Relaxed structures: MnIn2HfO6

One point defect at a time was put into MnIn2HfO6: Hf-on-Mn antisite; In vacancy (site 2 of 2). The perfect cell has 40 atoms. Its lattice was held, and the atoms relaxed.

MnIn2HfO6 (R3), spin-polarized, relaxed in r2SCAN (VASP):
{"group": "R3", "cell": {"a": 5.448, "c": 14.54}, "sites": [["Hf", "3a", 0, 0, 0.4941], ["In", "3a", 0, 0, 0.2829], ["In", "3a", 0, 0, 0.7838], ["Mn", "3a", 0, 0, 0.0015], ["O", "9b", 0.033, 0.3501, 0.5563], ["O", "9b", 0.0445, 0.6699, 0.0603]]}

MnIn2HfO6 (R3), spin-polarized, relaxed in PBEsol (GPAW):
{"group": "R3", "cell": {"a": 5.444, "c": 14.486}, "sites": [["Hf", "3a", 0, 0, 0.5054], ["In", "3a", 0, 0, 0.2166], ["In", "3a", 0, 0, 0.7173], ["Mn", "3a", 0, 0, 0.9983], ["O", "9b", 0.0046, 0.711, 0.6068], ["O", "9b", 0.0145, 0.3132, 0.1099]]}

A neutral Hf-on-Mn antisite in MnIn2HfO6 (R3), 40-atom cell, spin-polarized, relaxed in r2SCAN (VASP):
{"group": "R3", "cell": {"a": 10.897, "c": 14.54}, "sites": [["Hf", "3a", 0, 0, 0.493], ["Hf", "3a", 0, 0, 0.9898], ["Hf", "9b", 0.0058, 0.504, 0.4967], ["In", "3a", 0, 0, 0.2807], ["In", "3a", 0, 0, 0.728], ["In", "9b", 0.0034, 0.502, 0.7851], ["In", "9b", 0.0058, 0.5004, 0.2833], ["Mn", "9b", 0.01, 0.5064, 0.0024], ["O", "9b", 0.0055, 0.6456, 0.3962], ["O", "9b", 0.0076, 0.8242, 0.2242], ["O", "9b", 0.0085, 0.321, 0.2246], ["O", "9b", 0.0105, 0.8493, 0.9004], ["O", "9b", 0.0185, 0.2219, 0.7291], ["O", "9b", 0.1468, 0.0061, 0.3935], ["O", "9b", 0.1667, 0.0179, 0.0626], ["O", "9b", 0.1726, 0.6828, 0.2208]]}

A neutral Hf-on-Mn antisite in MnIn2HfO6 (R3), 40-atom cell, spin-polarized, relaxed in PBEsol (GPAW):
{"group": "R3", "cell": {"a": 10.889, "c": 14.486}, "sites": [["Hf", "3a", 0, 0, 0.4937], ["Hf", "3a", 0, 0, 0.9897], ["Hf", "9b", 0.0053, 0.5039, 0.4969], ["In", "3a", 0, 0, 0.2808], ["In", "3a", 0, 0, 0.7272], ["In", "9b", 0.0032, 0.502, 0.7849], ["In", "9b", 0.0065, 0.5009, 0.2829], ["Mn", "9b", 0.0098, 0.5065, 0.003], ["O", "9b", 0.0054, 0.646, 0.3954], ["O", "9b", 0.0084, 0.8489, 0.8998], ["O", "9b", 0.0089, 0.8249, 0.2248], ["O", "9b", 0.0097, 0.322, 0.225], ["O", "9b", 0.0173, 0.2183, 0.7283], ["O", "9b", 0.147, 0.0052, 0.3932], ["O", "9b", 0.1684, 0.0189, 0.0634], ["O", "9b", 0.1724, 0.6843, 0.2215]]}

A neutral In vacancy (site 2 of 2) in MnIn2HfO6 (R3), 40-atom cell, spin-polarized, relaxed in r2SCAN (VASP):
{"group": "R3", "cell": {"a": 10.897, "c": 14.54}, "sites": [["Hf", "3a", 0, 0, 0.4766], ["Hf", "9b", 0.1642, 0.8202, 0.8322], ["In", "3a", 0, 0, 0.7779], ["In", "9b", 0.0033, 0.5024, 0.2808], ["In", "9b", 0.1634, 0.3352, 0.1151], ["Mn", "3a", 0, 0, 0.9978], ["Mn", "9b", 0.0011, 0.4998, 0.9909], ["O", "9b", 0.0015, 0.3193, 0.2264], ["O", "9b", 0.0024, 0.6444, 0.3924], ["O", "9b", 0.003, 0.1868, 0.7216], ["O", "9b", 0.0078, 0.8503, 0.8852], ["O", "9b", 0.0219, 0.807, 0.2335], ["O", "9b", 0.0251, 0.1729, 0.4025], ["O", "9b", 0.1731, 0.4816, 0.7299], ["O", "9b", 0.1743, 0.1474, 0.5608]]}

A neutral In vacancy (site 2 of 2) in MnIn2HfO6 (R3), 40-atom cell, spin-polarized, relaxed in PBEsol (GPAW):
{"group": "R3", "cell": {"a": 10.889, "c": 14.486}, "sites": [["Hf", "3a", 0, 0, 0.477], ["Hf", "9b", 0.1639, 0.8207, 0.8318], ["In", "3a", 0, 0, 0.7773], ["In", "9b", 0.0034, 0.503, 0.2805], ["In", "9b", 0.163, 0.3348, 0.1151], ["Mn", "3a", 0, 0, 0.997], ["Mn", "9b", 0.0006, 0.4992, 0.9909], ["O", "9b", 0.002, 0.645, 0.392], ["O", "9b", 0.0027, 0.321, 0.2261], ["O", "9b", 0.0053, 0.1882, 0.7224], ["O", "9b", 0.0066, 0.8512, 0.886], ["O", "9b", 0.0232, 0.8079, 0.2338], ["O", "9b", 0.0258, 0.1743, 0.402], ["O", "9b", 0.1744, 0.4834, 0.7291], ["O", "9b", 0.1747, 0.1469, 0.5621]]}
